Relaxed structures from a DFT study of interstitial Ru in La2O3 (P-3m1)

They can include metastable forms and reference structures, such as a clean host or a free molecule. Learned potentials proposed many of the starting structures, and made any amorphous part.

A periodic cell (La24O36Ru, charge +2), relaxed in r2SCAN:
61
Lattice="7.8705 0 -6.1266 -3.9353 6.8161 -6.1266 3.9353 6.8161 6.1266" pbc="T T T"
O 2.034 5.668 -8.354
O 6.133 5.822 -8.342
O 3.961 9.065 -8.324
La 4.048 4.6 -7.722
La 1.926 7.957 -7.723
La 5.816 8.009 -7.43
O -0.006 6.811 -6.447
O 5.899 3.469 -6.19
O 5.965 10.212 -6.195
O 1.916 3.436 -6.1
O 3.929 6.826 -6.15
O 1.98 10.179 -6.092
O 7.868 6.816 -5.849
La -2.051 5.643 -4.863
La 2.052 5.638 -4.865
La 0.001 9.186 -4.873
La 3.939 2.29 -4.671
La 5.904 12.495 -4.67
La 7.966 2.198 -4.568
La 5.947 5.684 -4.565
La 3.808 9.049 -4.574
La 7.849 9.061 -4.566
O 5.915 1.156 -4.017
O 3.908 4.58 -3.967
O 0.002 4.818 -3.956
O -1.736 7.825 -3.952
O 1.731 7.826 -3.955
O 3.939 11.343 -4.024
O 7.908 11.378 -3.967
O 7.886 4.485 -3.93
O 5.837 7.979 -3.941
Ru -0.001 6.822 -3.085
O 0.013 2.32 -2.201
O 3.916 2.348 -2.22
O 1.738 5.824 -2.217
O -0.002 8.825 -2.214
O 3.892 9.08 -2.201
O 1.915 12.452 -2.231
O 5.889 5.672 -2.143
O 9.861 5.681 -2.143
O 7.864 9.121 -2.145
La 1.988 1.095 -1.6
La 3.837 4.638 -1.597
La -0.024 11.237 -1.598
La 3.959 11.402 -1.607
La 7.871 4.537 -1.49
La 5.891 7.969 -1.493
La 9.849 7.96 -1.5
La -0.004 4.461 -1.308
La 2.05 8.002 -1.3
O 3.892 6.781 -0.072
O 0.044 0.054 0.033
O 1.959 3.427 -0.008
O 7.872 6.824 -0.023
O 1.968 10.234 -0.028
La 5.89 5.68 1.454
La 1.946 5.722 1.564
La 3.955 9.218 1.557
O 5.882 7.965 2.104
O 3.922 4.502 2.157
O 2.017 8.01 2.181

A periodic cell (La24O36Ru, charge +4), relaxed in r2SCAN:
61
Lattice="7.8705 0 -6.1266 -3.9353 6.8161 -6.1266 3.9353 6.8161 6.1266" pbc="T T T"
O 3.986 9.065 -8.312
O 1.938 5.715 -8.16
La 4.023 4.537 -7.697
La 2.03 8.008 -7.665
La 5.865 7.989 -7.457
O 5.873 3.563 -6.255
O 6.037 10.18 -6.254
O 4.066 6.742 -6.186
O 7.868 6.822 -5.974
O -0.001 6.823 -5.635
La -2.183 5.579 -4.935
La 2.168 5.552 -4.936
La 0.015 9.334 -4.935
La 3.924 2.231 -4.601
La 7.96 2.232 -4.572
La 5.953 5.668 -4.557
La 3.848 9.039 -4.567
La 7.834 9.061 -4.562
La 5.863 12.53 -4.601
O -0.007 4.749 -4.134
O -1.795 7.864 -4.133
O 1.798 7.854 -4.13
O 5.944 1.177 -3.941
O 3.941 4.508 -3.898
O 7.898 4.479 -3.94
O 5.83 7.969 -3.943
O 3.942 11.312 -3.945
O 7.83 11.382 -3.902
Ru -0.001 6.823 -3.553
O -1.56 5.926 -2.454
O 1.553 5.92 -2.454
O 0 8.619 -2.454
O 0 2.338 -2.18
O 3.883 9.063 -2.184
O 5.92 5.68 -2.14
O 9.834 5.707 -2.14
O 7.854 9.085 -2.142
O 3.926 2.24 -2.034
O 2.007 12.512 -2.034
La 3.909 4.638 -1.567
La -0.059 11.299 -1.568
La 1.893 1.169 -1.543
La 7.878 4.55 -1.491
La 5.894 7.948 -1.491
La 9.834 7.973 -1.491
La 3.949 11.286 -1.548
La -0.013 4.503 -1.33
La 2.009 7.976 -1.331
O 1.973 3.568 -0.061
O 3.819 6.734 -0.127
O 1.837 10.159 -0.061
O 5.918 3.484 0.002
O 11.735 6.795 -0.004
O 5.951 10.181 0
O 7.871 6.824 0.12
La 5.947 5.706 1.521
La 1.953 5.739 1.566
La 3.93 9.198 1.565
O 3.967 4.58 2.227
O 2.013 8.017 2.187
O 5.851 7.976 2.186

A periodic cell (La24O36Ru, charge +4, atomic moments summing to 1.9 μB), relaxed in r2SCAN:
61
Lattice="7.8705 0 -6.1266 -3.9353 6.8161 -6.1266 3.9353 6.8161 6.1266" pbc="T T T"
Ru 3.936 6.816 -9.193
O 2.318 5.851 -8.277
O 3.958 8.691 -8.257
O 5.415 5.955 -8.22
La 3.89 4.376 -7.218
La 1.898 7.989 -7.23
La 6.052 8.069 -7.245
O 1.902 3.489 -6.171
O 2.04 10.214 -6.184
O 5.905 3.412 -6.127
O 0.001 6.816 -6.127
O 5.901 10.224 -6.126
O 3.88 6.82 -5.76
La 7.919 2.447 -5.034
La -1.896 5.643 -5.024
La 5.756 12.382 -5.013
La 4.062 2.144 -4.517
La 1.985 5.676 -4.497
La 5.871 5.721 -4.53
La -0.152 9.044 -4.511
La 3.898 9.044 -4.506
La 7.919 9.266 -4.492
O 6.391 0.865 -4.041
O 3.94 4.433 -3.953
O 7.859 4.475 -3.975
O -2.315 7.782 -3.983
O 4.002 11.379 -3.964
O 7.849 11.759 -4.004
O -0.125 4.637 -3.928
O 1.87 7.981 -3.913
O 5.981 8.012 -3.946
O 4.062 2.181 -2.202
O -0.005 2.386 -2.184
O 9.762 5.625 -2.18
O -0.064 9.074 -2.167
O 7.882 9.161 -2.151
O 2.064 12.473 -2.218
O 1.949 5.646 -2.109
O 5.925 5.665 -2.135
O 3.934 9.107 -2.12
La 1.95 1.144 -1.634
La 7.822 4.371 -1.636
La -0.124 4.674 -1.608
La 9.874 7.917 -1.598
La 0.036 11.409 -1.621
La 4.09 11.409 -1.62
La 3.944 4.495 -1.486
La 5.909 7.94 -1.475
La 1.96 7.963 -1.46
O -0.051 6.746 -0.078
O 2.031 3.336 0.034
O 3.936 6.819 0.002
O 1.898 10.236 0.049
O 7.922 6.891 0.075
La 1.961 5.693 1.475
La 5.913 5.673 1.455
La 3.934 9.137 1.473
O 3.938 4.527 2.118
O 1.946 7.97 2.133
O 5.925 7.992 2.106
O 3.992 6.817 5.754

A periodic cell (La24O36Ru), relaxed in r2SCAN:
61
Lattice="7.8705 0 -6.1266 -3.9353 6.8161 -6.1266 3.9353 6.8161 6.1266" pbc="T T T"
O 3.901 9.105 -8.273
O 5.852 5.559 -8.212
O 1.931 5.657 -8.214
La 2.045 7.897 -7.653
La 3.902 4.474 -7.611
La 5.828 7.878 -7.611
O 3.908 6.832 -6.185
O 5.856 3.283 -6.077
O 7.892 6.72 -6.085
O 5.888 10.3 -6.124
O -0.051 6.785 -5.836
La 0.061 9.503 -5.283
La 5.946 5.678 -4.697
La 7.877 9.07 -4.658
La 3.966 2.258 -4.589
La 7.843 2.266 -4.609
La -1.992 5.582 -4.596
La 1.94 5.665 -4.646
La 3.952 9.119 -4.626
La 5.912 12.466 -4.609
O 0.013 4.415 -3.989
O 3.966 4.535 -4.006
O 7.86 4.523 -3.968
O 2.018 7.988 -3.997
O 5.902 7.959 -4.044
O 5.883 1.101 -3.89
O -2.166 7.825 -3.88
O 7.821 11.314 -3.92
O 3.956 11.367 -3.896
Ru -0.065 7.676 -3.757
O 5.955 5.731 -2.286
O -0.002 2.234 -2.166
O 2.025 5.658 -2.207
O 9.847 5.675 -2.218
O 7.883 9.049 -2.22
O 3.95 9.088 -2.187
O -0.051 9 -2.07
O 1.983 12.495 -2.117
O 3.958 2.3 -1.936
La 0.027 4.552 -1.573
La 4.005 4.694 -1.65
La -0.021 11.32 -1.554
La 1.897 1.11 -1.491
La 7.888 4.557 -1.532
La 1.973 7.945 -1.528
La 9.843 7.934 -1.521
La 5.921 7.964 -1.547
La 3.913 11.296 -1.485
O 4.027 6.819 -0.078
O 1.823 3.461 0.009
O 6.075 3.621 -0.01
O 7.872 6.83 0.032
O 11.745 6.782 -0.045
O 5.923 10.128 -0.022
O 1.947 10.195 -0.037
La 1.922 5.683 1.486
La 5.976 5.722 1.531
La 3.962 9.024 1.496
O 3.967 4.608 2.136
O 1.975 7.943 2.124
O 5.948 7.964 2.246

A periodic cell (La24O36Ru, charge +1, atomic moments summing to 1 μB), relaxed in r2SCAN:
61
Lattice="7.8705 0 -6.1266 -3.9353 6.8161 -6.1266 3.9353 6.8161 6.1266" pbc="T T T"
O 3.959 6.86 -12.205
O 1.99 5.699 -8.356
O 5.862 5.646 -8.259
O 3.963 9.065 -8.327
La 3.933 4.533 -7.679
La 1.932 7.975 -7.705
La 5.821 7.927 -7.493
O 0.011 6.862 -6.423
O 5.925 10.182 -6.204
O 5.927 3.379 -6.134
O 1.943 3.463 -6.088
O 3.934 6.822 -6.148
O 7.857 6.78 -5.872
La -2.107 5.621 -4.761
La 2.049 5.717 -4.799
La 0.048 9.145 -4.815
La 3.944 2.297 -4.662
La 5.884 12.513 -4.673
La 7.95 2.219 -4.59
La 5.939 5.67 -4.588
La 7.862 9.026 -4.596
La 3.935 9.111 -4.611
O 5.916 1.156 -3.995
O 3.908 4.582 -3.967
O 2.004 7.998 -4.034
O 7.823 11.325 -3.986
O 3.918 11.398 -4.001
O 7.892 4.49 -3.934
O -0.032 4.787 -3.935
O -1.778 7.814 -3.922
O 5.877 7.945 -3.937
Ru -0.001 6.823 -3.083
O 0.009 2.328 -2.205
O 3.916 2.339 -2.231
O 5.89 5.672 -2.172
O 9.859 5.673 -2.154
O 1.778 5.831 -2.244
O 0.029 8.858 -2.233
O 3.979 9.135 -2.178
O 7.885 9.063 -2.165
O 1.898 12.472 -2.205
La 1.984 1.123 -1.58
La 3.859 4.611 -1.582
La -0.035 11.245 -1.583
La 3.941 11.434 -1.574
La 7.861 4.537 -1.502
La 5.918 7.947 -1.495
La 9.861 7.952 -1.507
La -0.052 4.499 -1.353
La 2.101 8.025 -1.402
O 3.911 6.785 -0.088
O 1.967 3.415 -0.022
O 5.879 3.45 -0.029
O 7.869 6.823 -0.021
O 1.965 10.232 -0.021
La 1.95 5.707 1.54
La 5.879 5.696 1.466
La 3.964 9.215 1.541
O 5.882 7.976 2.113
O 3.925 4.501 2.163
O 2.033 7.99 2.165

A periodic cell (La24O36Ru, charge +3, atomic moments summing to 1 μB), relaxed in r2SCAN:
61
Lattice="7.8705 0 -6.1266 -3.9353 6.8161 -6.1266 3.9353 6.8161 6.1266" pbc="T T T"
O 2.037 5.669 -8.342
O 6.181 5.845 -8.326
O 3.966 9.063 -8.324
La 4.061 4.589 -7.743
La 1.922 7.964 -7.735
La 5.793 8.023 -7.383
O -0.001 6.823 -6.381
O 5.89 3.476 -6.197
O 5.962 10.211 -6.195
O 1.911 3.44 -6.098
O 3.928 6.827 -6.143
O -3.887 6.859 -6.097
O 1.974 10.169 -6.098
O 7.868 6.821 -5.915
La -2.078 5.626 -4.906
La 2.074 5.623 -4.907
La 0 9.217 -4.908
La 3.941 2.286 -4.665
La 5.906 12.493 -4.666
La 7.969 2.189 -4.551
La 5.946 5.682 -4.562
La 3.807 9.053 -4.552
La 7.843 9.058 -4.562
O 5.92 1.157 -4.027
O 7.888 4.482 -3.954
O 3.904 4.585 -3.969
O 0.002 4.878 -3.957
O -1.688 7.793 -3.955
O 1.684 7.799 -3.956
O 5.832 7.976 -3.955
O 3.938 11.343 -4.026
O 7.914 11.375 -3.97
Ru -0.001 6.823 -3.077
O 0.01 2.323 -2.198
O 3.916 2.349 -2.215
O 1.69 5.851 -2.199
O -0.004 8.771 -2.198
O 3.892 9.085 -2.199
O 1.916 12.452 -2.215
O 5.884 5.669 -2.146
O 9.861 5.679 -2.146
O 7.864 9.119 -2.146
La 1.984 1.101 -1.608
La 3.838 4.641 -1.615
La -0.03 11.239 -1.617
La 3.963 11.404 -1.609
La 7.864 4.547 -1.502
La 5.902 7.964 -1.504
La 9.842 7.955 -1.502
La -0.003 4.425 -1.257
La 2.078 8.021 -1.258
O 3.888 6.781 -0.072
O 1.963 3.406 -0.016
O 7.869 6.822 -0.03
O 1.974 10.233 -0.016
La 5.893 5.687 1.461
La 1.948 5.727 1.565
La 3.962 9.226 1.576
O 5.88 7.967 2.101
O 3.92 4.505 2.155
O 2.016 8.008 2.172

A periodic cell (La24O36Ru, charge +5, atomic moments summing to 2.8 μB), relaxed in r2SCAN:
61
Lattice="7.8705 0 -6.1266 -3.9353 6.8161 -6.1266 3.9353 6.8161 6.1266" pbc="T T T"
O 2.085 5.627 -8.33
O 4.065 9.012 -8.298
O 6.378 5.98 -8.197
La 4.136 4.601 -7.796
La 1.94 7.956 -7.795
La 5.77 8.056 -7.105
O 0.006 6.822 -6.594
O 5.816 3.494 -6.2
O 6.008 10.273 -6.201
O 3.914 6.835 -6.149
O 2.045 10.16 -6.1
O 7.877 6.821 -5.69
La -2.115 5.619 -5.175
La 2.098 5.591 -5.161
La 0.015 9.249 -5.173
La 3.938 2.296 -4.683
La 5.909 12.491 -4.683
La 8.026 2.126 -4.485
La 5.936 5.692 -4.502
La 3.724 9.041 -4.492
La 7.863 9.066 -4.501
O -0.016 5.107 -4.08
O -1.484 7.685 -4.084
O 1.487 7.675 -4.074
O 5.933 1.169 -4.028
O 7.87 4.415 -3.975
O 3.817 4.633 -3.986
O 5.784 8.025 -3.989
O 3.937 11.327 -4.028
O 8.002 11.434 -3.989
Ru -0.008 6.822 -3.078
O 0.008 2.426 -2.178
O 3.931 2.411 -2.193
O 3.804 9.028 -2.179
O 1.856 12.427 -2.189
O 5.879 5.668 -2.146
O 9.868 5.677 -2.145
O 1.475 5.953 -2.081
O 0.003 8.534 -2.073
O 7.861 9.13 -2.145
La 1.986 1.113 -1.673
La 3.797 4.701 -1.675
La -0.067 11.167 -1.676
La 3.957 11.396 -1.672
La 7.864 4.525 -1.489
La 5.885 7.979 -1.489
La 9.859 7.966 -1.489
La -0.021 4.389 -0.995
La 2.117 8.02 -1.003
O 3.911 6.712 -0.076
O 0.021 0.112 0.028
O 1.958 3.394 -0.019
O 7.867 6.824 -0.017
O 1.98 10.225 -0.015
O 5.798 10.204 0.024
La 5.888 5.688 1.447
La 1.945 5.711 1.624
La 3.994 9.297 1.631
O 3.928 4.401 2.135
O 5.868 7.973 2.1
O 2.083 8.026 2.155

A periodic cell (La24O36Ru), relaxed in r2SCAN:
61
Lattice="7.8705 0 -6.1266 -3.9353 6.8161 -6.1266 3.9353 6.8161 6.1266" pbc="T T T"
O 5.861 5.721 -8.375
O 3.985 9.148 -8.361
O 2.049 5.721 -8.161
La 2.041 8.006 -7.655
La 5.933 7.992 -7.699
La 3.967 4.503 -7.603
O 5.936 3.445 -6.166
O 7.784 6.869 -6.163
O 4.057 6.955 -6.138
O 2.236 10.137 -6.056
O 6.012 10.188 -6.141
O 7.847 13.59 -6.131
O 0.077 6.931 -6.047
La 1.846 5.802 -4.764
La 3.987 2.219 -4.723
La 7.886 2.348 -4.65
La -1.993 5.722 -4.682
La 5.88 5.703 -4.654
La 0.083 9.155 -4.725
La 4.005 9.053 -4.62
La 7.859 9.053 -4.585
La 6.049 12.505 -4.59
O 3.833 4.529 -4.277
O -0.071 4.511 -4.117
O -1.953 8.001 -4.08
O 5.959 1.158 -3.959
O 7.839 4.616 -3.959
O 1.986 7.998 -4.01
O 7.923 11.316 -3.906
O 5.932 7.87 -3.843
O 4.23 11.27 -3.795
O 1.695 5.773 -2.369
O -0.022 9.181 -2.331
O 3.945 2.155 -2.236
O -0.038 2.25 -2.198
O 9.879 5.614 -2.222
O 3.921 9.043 -2.174
O 5.703 5.531 -2.054
O 7.862 9.036 -2.07
La 3.483 4.4 -1.914
O 2.079 12.498 -1.906
La -0.132 4.54 -1.57
La 1.903 7.997 -1.556
La 7.848 4.545 -1.494
La 9.838 7.881 -1.517
La 0.028 11.344 -1.509
La 1.925 1.166 -1.443
La 5.816 7.887 -1.445
La 4.067 11.24 -1.408
O 1.808 3.423 -0.141
O 3.679 6.944 -0.104
O 5.812 10.094 -0.115
Ru 4.913 5.125 -0.035
O 1.854 10.091 -0.03
O 8.059 6.78 0.114
La 1.998 5.686 1.446
La 3.881 9.037 1.497
La 6.363 5.8 1.859
O 4.136 4.701 1.983
O 1.929 7.897 2.2
O 5.909 8.047 2.197

A periodic cell (La24O36Ru), relaxed in r2SCAN:
61
Lattice="7.8705 0 -6.1266 -3.9353 6.8161 -6.1266 3.9353 6.8161 6.1266" pbc="T T T"
Ru 3.939 6.817 -9.192
O 2.13 5.839 -8.364
O 3.873 8.875 -8.379
O 6.179 5.589 -8.137
La 1.811 8.053 -7.615
La 4.075 4.549 -7.528
La 5.953 7.883 -7.51
O 1.987 3.475 -6.205
O 5.906 3.416 -6.13
O 0.007 6.821 -6.127
O 5.908 10.223 -6.129
O 4.004 6.837 -5.884
La 7.733 2.269 -4.73
La 5.858 12.572 -4.746
La 3.808 2.356 -4.629
La -1.808 5.582 -4.648
La 5.918 5.714 -4.593
La 2.031 5.756 -4.599
La -0.136 9.063 -4.571
La 3.945 9.073 -4.591
La 7.889 9.162 -4.578
O 5.623 1.234 -4.128
O 0.123 4.488 -3.976
O 7.862 4.499 -3.957
O 1.915 8.027 -3.962
O 3.946 4.585 -3.931
O -2.125 7.797 -3.896
O 5.942 7.998 -3.918
O 3.995 11.372 -3.941
O 7.937 11.574 -3.881
O -0.014 2.237 -2.197
O 3.809 2.333 -2.157
O 9.804 5.635 -2.211
O 2.011 5.745 -2.151
O 5.913 5.678 -2.192
O -0.057 9.082 -2.188
O 7.881 9.137 -2.17
O 2.027 12.428 -2.16
O 3.94 9.114 -2.141
La 7.856 4.472 -1.55
La 4.077 11.39 -1.559
La 1.903 1.069 -1.532
La 0.124 4.467 -1.501
La 3.951 4.59 -1.493
La 5.931 7.948 -1.51
La 9.822 7.92 -1.535
La 1.949 7.996 -1.501
La -0.007 11.378 -1.541
O 5.93 3.428 -0.082
O 7.793 6.694 -0.105
O 3.937 6.821 -0.003
O 1.95 3.346 0.074
O 0.075 6.93 0.095
O 1.94 10.2 0.08
La 5.927 5.641 1.502
La 1.941 5.682 1.508
La 3.91 9.047 1.49
O 3.939 4.523 2.137
O 5.856 7.892 2.146
O 1.955 7.951 2.191
O 3.863 6.8 5.88

A periodic cell (La48O72Ru, charge +2), relaxed in r2SCAN:
121
Lattice="-11.8058 -6.8161 0 0 -13.6322 0 -7.8705 0 12.2532" pbc="T T T"
O -9.852 -17.079 0.017
O -7.861 -13.592 0.001
O -3.935 -13.632 0.014
O -1.938 -10.25 0.002
O -9.798 -10.214 0.016
O -5.914 -10.207 0.022
O -11.786 -6.813 0.022
O -3.963 -6.783 0.017
O -5.91 -3.426 0.022
O -2.006 -3.421 0
O -11.806 -13.63 0.055
La -9.923 -8.006 1.302
La -5.813 -7.997 1.304
La -7.876 -4.443 1.303
La -11.758 -18.214 1.515
La -9.846 -14.743 1.5
La -5.908 -14.746 1.506
La -11.821 -11.378 1.502
La -3.913 -11.366 1.506
La -7.86 -11.3 1.513
La -1.943 -7.957 1.503
La -3.992 -4.566 1.515
La -1.984 -1.151 1.505
O -11.8 -15.931 2.157
O -7.878 -15.922 2.171
O -9.817 -12.477 2.157
O -5.908 -12.479 2.159
O -1.95 -12.499 2.161
O -11.786 -9.085 2.171
O -3.947 -9.072 2.172
O -7.866 -8.833 2.178
O -9.62 -5.811 2.179
O -6.126 -5.803 2.179
O -1.993 -5.671 2.157
O -3.946 -2.285 2.16
Ru -7.87 -6.815 3.047
O -11.794 -18.189 3.923
O -13.79 -14.766 3.938
O -9.83 -14.783 3.937
O -5.925 -14.786 3.941
O -11.795 -11.344 3.938
O -7.864 -11.344 3.922
O -3.94 -11.332 3.943
O -13.747 -7.962 3.942
O -9.613 -7.827 3.913
O -6.123 -7.82 3.913
O -7.875 -4.8 3.914
O -3.952 -4.547 3.923
La -13.794 -19.307 4.596
La -7.88 -15.969 4.579
La -11.825 -15.896 4.593
La -13.755 -12.481 4.593
La -9.834 -12.517 4.593
La -5.895 -12.518 4.595
La -11.743 -9.061 4.578
La -3.986 -9.046 4.579
La -3.92 -2.255 4.595
La -7.866 -9.19 4.788
La -9.928 -5.632 4.788
La -5.816 -5.626 4.788
O -3.936 -13.632 6.04
O -13.8 -17.014 6.098
O -7.878 -13.668 6.099
O -11.804 -13.633 6.079
O -13.736 -10.212 6.097
O -9.832 -10.198 6.069
O -5.893 -10.187 6.08
O -11.78 -6.841 6.079
O -3.958 -6.824 6.065
O -9.82 -3.426 6.066
O -5.939 -3.416 6.076
O -7.872 -6.818 6.374
La -15.741 -18.143 7.583
La -13.773 -14.766 7.606
La -9.837 -14.77 7.605
La -11.802 -11.361 7.606
La -13.744 -7.968 7.583
La -5.932 -1.153 7.583
La -7.876 -11.4 7.659
La -15.701 -11.343 7.658
La -9.802 -7.935 7.674
La -5.936 -7.931 7.672
La -7.876 -4.582 7.671
La -11.84 -4.519 7.66
O -5.886 -12.507 8.239
O -15.739 -9.067 8.239
O -13.792 -5.69 8.239
O -15.743 -15.874 8.277
O -11.808 -15.895 8.271
O -13.764 -12.497 8.27
O -9.843 -12.503 8.272
O -11.779 -9.1 8.278
O -7.868 -9.139 8.311
O -9.884 -5.657 8.308
O -5.861 -5.651 8.305
O -7.894 -2.289 8.278
O -15.743 -18.123 10.038
O -17.754 -7.978 10.038
O -13.727 -7.976 10.038
O -17.726 -14.752 10.107
O -13.768 -14.76 10.073
O -9.848 -14.766 10.073
O -11.803 -11.368 10.073
O -7.869 -11.39 10.07
O -15.715 -11.341 10.067
O -9.819 -7.943 10.109
O -7.874 -4.564 10.106
O -11.835 -4.53 10.069
La -17.677 -19.332 10.671
La -15.736 -15.859 10.688
La -11.81 -15.902 10.742
La -13.771 -12.492 10.741
La -9.839 -12.5 10.743
La -11.772 -9.114 10.688
La -15.739 -9.048 10.671
La -13.809 -5.696 10.671
La -7.911 -2.287 10.687
La -17.681 -12.472 10.758
La -7.868 -9.12 10.763
La -9.87 -5.664 10.762
O -15.742 -6.817 11.977

A periodic cell (La48O72Ru, charge +4), relaxed in r2SCAN:
121
Lattice="-11.8058 -6.8161 0 0 -13.6322 0 -7.8705 0 12.2532" pbc="T T T"
O -11.804 -13.631 0.021
O -7.87 -6.815 0.476
La -10.049 -8.071 1.203
La -5.693 -8.074 1.203
La -7.868 -4.3 1.203
La -11.779 -18.198 1.502
La -9.848 -14.724 1.498
La -5.89 -14.724 1.498
La -11.835 -11.391 1.5
La -3.903 -11.391 1.5
La -7.861 -11.327 1.502
La -1.924 -7.964 1.5
La -3.965 -4.552 1.504
La -2.008 -1.145 1.501
O -7.87 -8.89 2.003
O -9.666 -5.777 2.003
O -6.072 -5.778 2.003
O -11.784 -15.925 2.158
O -7.869 -15.874 2.206
O -9.827 -12.467 2.159
O -5.912 -12.469 2.163
O -1.938 -12.499 2.163
O -11.829 -9.102 2.207
O -3.91 -9.102 2.206
O -1.994 -5.686 2.159
O -3.951 -2.291 2.163
Ru -7.87 -6.815 2.572
O -9.439 -7.719 3.667
O -6.302 -7.721 3.667
O -7.868 -5.004 3.667
O -11.781 -18.185 3.913
O -5.893 -14.753 3.946
O -3.926 -11.372 3.946
O -7.872 -11.332 3.914
O -13.787 -7.95 3.947
O -3.956 -4.558 3.914
O -13.761 -14.778 3.952
O -9.833 -14.753 3.951
O -11.819 -11.363 3.952
La -13.775 -19.312 4.592
La -11.796 -15.894 4.585
La -7.858 -15.879 4.601
La -13.768 -12.507 4.586
La -9.848 -12.493 4.586
La -5.899 -12.496 4.591
La -11.83 -9.09 4.603
La -3.92 -9.107 4.602
La -3.934 -2.268 4.591
La -7.873 -9.167 4.724
La -9.906 -5.636 4.724
La -5.831 -5.64 4.725
O -9.85 -10.086 5.999
O -5.894 -10.114 6.01
O -11.717 -6.874 6.011
O -4.045 -6.891 5.999
O -9.714 -3.465 5.998
O -5.998 -3.453 6.01
O -13.835 -17.039 6.081
O -7.837 -13.685 6.079
O -11.804 -13.63 6.1
O -13.741 -10.168 6.08
O -15.74 -6.814 6.162
O -7.869 -6.814 6.229
La -15.709 -18.187 7.628
La -13.749 -14.787 7.586
La -9.829 -14.737 7.584
La -15.731 -11.363 7.634
La -11.833 -11.366 7.586
La -7.878 -11.361 7.634
La -13.8 -7.97 7.627
La -9.823 -7.936 7.643
La -5.92 -7.943 7.643
La -7.865 -4.561 7.643
La -11.805 -4.533 7.633
La -5.906 -1.1 7.626
O -11.782 -15.919 8.217
O -13.796 -12.504 8.216
O -9.832 -12.468 8.216
O -15.733 -15.927 8.282
O -5.904 -12.465 8.283
O -15.764 -9.101 8.283
O -11.83 -9.079 8.283
O -7.871 -9.122 8.277
O -13.747 -5.691 8.284
O -9.868 -5.658 8.277
O -5.868 -5.661 8.276
O -7.85 -2.252 8.281
O -13.749 -14.762 10.019
O -9.852 -14.749 10.018
O -11.811 -11.38 10.019
O -17.717 -14.755 10.068
O -15.724 -11.366 10.055
O -7.883 -11.367 10.057
O -9.823 -7.947 10.069
O -7.874 -4.556 10.069
O -11.806 -4.525 10.056
O -15.726 -18.211 10.194
O -17.682 -7.919 10.193
O -13.812 -7.943 10.195
La -17.775 -19.258 10.704
La -11.797 -15.884 10.722
La -15.728 -15.836 10.662
La -17.71 -12.494 10.739
La -13.759 -12.509 10.721
La -9.855 -12.497 10.721
La -15.752 -9.171 10.703
La -11.754 -9.128 10.663
La -7.869 -9.083 10.74
La -9.836 -5.679 10.74
La -13.694 -5.645 10.704
La -7.931 -2.293 10.662
O -17.732 -16.999 12.234
O -13.743 -16.981 12.246
O -15.727 -13.61 12.231
O -11.803 -13.63 12.249
O -7.933 -13.635 12.245
O -17.728 -10.264 12.233
O -13.739 -10.277 12.245
O -9.826 -10.246 12.232
O -11.759 -6.811 12.234
O -9.862 -3.405 12.233

A periodic cell (La48O72Ru), relaxed in r2SCAN:
121
Lattice="-11.8058 -6.8161 0 0 -13.6322 0 -7.8705 0 12.2532" pbc="T T T"
O -9.989 -16.936 -0.001
O -3.951 -13.629 0.005
O -1.981 -10.206 0.008
O -0.004 -6.813 0.008
O -7.91 -6.839 0.298
La -7.836 -17.762 0.832
La -9.892 -14.741 1.522
La -5.852 -14.723 1.517
La -11.827 -11.371 1.517
La -7.885 -11.402 1.523
La -3.937 -11.352 1.517
La -9.857 -8.012 1.543
La -5.932 -7.99 1.539
La -1.981 -7.956 1.525
La -3.918 -4.524 1.531
La -1.972 -1.129 1.524
La -11.831 -18.161 1.556
O -7.869 -15.845 2.131
O -11.829 -15.886 2.214
O -9.861 -12.498 2.187
O -5.904 -12.481 2.182
O -1.984 -12.492 2.179
O -7.884 -9.206 2.191
O -11.859 -9.12 2.184
O -3.921 -9.099 2.177
O -5.832 -5.676 2.173
O -1.977 -5.69 2.18
O -3.924 -2.256 2.205
O -10.006 -5.749 2.253
Ru -7.915 -5.941 2.387
O -11.853 -18.151 4.016
O -13.777 -14.769 3.988
O -9.83 -14.778 3.971
O -5.916 -14.765 3.963
O -11.819 -11.382 3.972
O -7.888 -11.391 4
O -3.95 -11.371 3.962
O -9.907 -8.04 4.033
O -5.862 -8.018 4.01
O -13.799 -7.938 3.974
O -3.921 -4.527 3.98
O -7.9 -4.642 4.075
La -13.803 -19.313 4.642
La -7.869 -15.958 4.578
La -11.801 -15.895 4.645
La -13.784 -12.501 4.631
La -9.85 -12.503 4.643
La -5.918 -12.494 4.645
La -11.865 -9.118 4.642
La -7.886 -9.077 4.6
La -3.92 -9.117 4.643
La -5.876 -5.716 4.627
La -3.953 -2.267 4.637
La -9.908 -5.735 4.665
O -9.838 -17.025 6.149
O -15.733 -13.617 6.128
O -11.812 -13.633 6.138
O -13.791 -10.196 6.137
O -5.916 -3.38 6.124
O -15.759 -20.424 6.17
O -13.81 -17.059 6.165
O -7.858 -13.65 6.166
O -9.871 -10.274 6.186
O -5.892 -10.277 6.177
O -7.874 -6.904 6.198
O -11.865 -6.817 6.153
La -9.819 -14.775 7.632
La -13.755 -14.738 7.593
La -15.754 -11.354 7.615
La -11.794 -11.35 7.646
La -7.885 -11.362 7.626
La -9.851 -7.968 7.637
La -13.798 -7.949 7.648
La -5.961 -7.943 7.588
La -11.819 -4.534 7.616
La -7.89 -4.542 7.613
La -5.914 -1.139 7.643
La -15.761 -18.168 7.67
O -15.75 -15.88 8.271
O -11.807 -15.901 8.268
O -13.779 -12.467 8.277
O -9.843 -12.508 8.308
O -15.756 -9.091 8.312
O -11.84 -9.075 8.32
O -7.893 -9.11 8.303
O -13.798 -5.67 8.341
O -9.857 -5.685 8.271
O -5.918 -5.663 8.266
O -7.86 -2.278 8.321
O -5.898 -12.495 8.352
O -17.749 -14.729 10.024
O -13.758 -14.716 10.011
O -9.836 -14.767 10.078
O -15.756 -11.354 10.066
O -7.889 -11.365 10.08
O -11.802 -11.347 10.089
O -17.698 -7.948 10.126
O -13.817 -7.937 10.125
O -9.855 -7.948 10.077
O -11.804 -4.539 10.053
O -7.895 -4.546 10.067
O -15.745 -18.132 10.281
La -15.749 -15.725 10.61
La -17.797 -19.335 10.738
La -11.807 -15.888 10.724
La -17.739 -12.468 10.723
La -13.77 -12.459 10.729
La -7.891 -9.085 10.743
La -13.691 -5.697 10.719
La -9.845 -5.684 10.735
La -9.847 -12.504 10.752
La -15.758 -9.132 10.758
La -11.816 -9.079 10.76
La -7.887 -2.278 10.755
O -13.612 -16.888 12.226
O -15.748 -13.626 12.178
O -7.906 -13.629 12.211
O -17.729 -10.255 12.23
O -13.789 -10.245 12.229
O -11.8 -6.797 12.191
O -9.849 -3.412 12.25
